Relaxed structures: Ga4As3Bi

The As and Bi atoms of Ga4As3Bi were arranged in different patterns on the sites that they share. All patterns used one cell of 16 atoms with 8 of these sites, and the atoms and the lattice relaxed.

Ga4As3Bi (Amm2), Amm2 order, relaxed in r2SCAN (VASP):
{"group": "Amm2", "cell": {"a": 4.122, "b": 8.263, "c": 11.705}, "sites": [["As", "2b", 0.5, 0, 0.6409], ["As", "4d", 0, 0.2496, 0.3895], ["Bi", "2b", 0.5, 0, 0.1397], ["Ga", "2a", 0, 0, 0.0005], ["Ga", "2a", 0, 0, 0.5164], ["Ga", "4e", 0.5, 0.2377, 0.7706]]}

Ga4As3Bi (Amm2), Amm2 order, relaxed in PBEsol (GPAW):
{"group": "Amm2", "cell": {"a": 4.127, "b": 8.281, "c": 11.727}, "sites": [["As", "2b", 0.5, 0, 0.6406], ["As", "4d", 0, 0.2491, 0.3896], ["Bi", "2b", 0.5, 0, 0.1401], ["Ga", "2a", 0, 0, 0.0011], ["Ga", "2a", 0, 0, 0.5163], ["Ga", "4e", 0.5, 0.238, 0.7703]]}
